Crystal record: Cs2KHSe2O8 (C2/m)

Cs2KHSe2O8 was modelled from Cs3HSe2O8 (C2/m) by replacing 33.3% of the Cs by K in an ordered pattern.

How was it computed?
The geometry is from HSE06 (our DFT code, 420 eV cutoff) under symmetry constraints. Values from r2SCAN (our DFT code) and the machine-learned potential MACE-MPA-0 follow a separate relaxation.

Computing times, on virtual CPUs of a shared AMD EPYC server
Method | k-points | One run
HSE06 (our DFT code) | 5×5×3 | 49 s on 4 CPUs
HSE06 (VASP) | 3×3×2 | not given
r2SCAN (our DFT code) | 5×5×3 | 71 s on 1 CPU
LAK (VASP) | 5×5×3 | not given
OFR2 (VASP) | 5×5×3 | not given
HISS (our DFT code) | 3×3×2 | 91 s on 1 CPU
MACE-MPA-0 | n/a | under 1 s on 1 CPU
One run is the wall time to compute the 14-atom cell from scratch, at fixed geometry with those k-points, plus any analysis of its bands, orbitals and charges, which differs between methods. Semilocal runs correct the energies, forces and stresses of HSE06 (VASP) for a coarse k-mesh, and a single run's time leaves them out.

Where are the atoms?
The crystal is monoclinic (C2/m). Its primitive cell in extended XYZ format, in Å:
14
Lattice="5.5605 -3.0721 -0.2226 5.5605 3.0721 -0.2226 -3.557 0 8.0011" pbc="T T T"
H 5.56 0 -0.223
O 2.33 0 1.62
O 5.234 0 5.936
O 4.36 0 -0.131
O 3.204 0 7.687
O 4.617 -1.351 2.131
O 2.947 1.351 5.425
O 2.947 -1.351 5.425
O 4.617 1.351 2.131
Se 3.948 0 1.507
Se 3.616 0 6.048
K 0 0 0
Cs -0.021 0 4.867
Cs 7.585 0 2.689

Se has 4 O at 1.62 to 1.69 Å.

What does the calculation predict?
Property | HSE06 | r2SCAN | MACE-MPA-0
Band gap (eV) | 6.09 | 4.81 | n/a
Formation energy (eV/atom) | −1.286 | −1.379 | −1.426
Volume per atom (Å³) | 19.18 | 18.30 | 19.52
Bulk modulus (GPa) | n/a | n/a | 17
Harmonic-mean electron mass (m_e) | n/a | 0.567 | n/a
Shear modulus (GPa) | n/a | n/a | 8

In HSE06 the valence edge is mainly O p; the conduction edge is mainly O p, O s and Se s.

What is known of its stability?
At 0 K, PBEsol in our DFT code finds it unstable, with imaginary vibration at the zone centre (down to 144i cm⁻¹).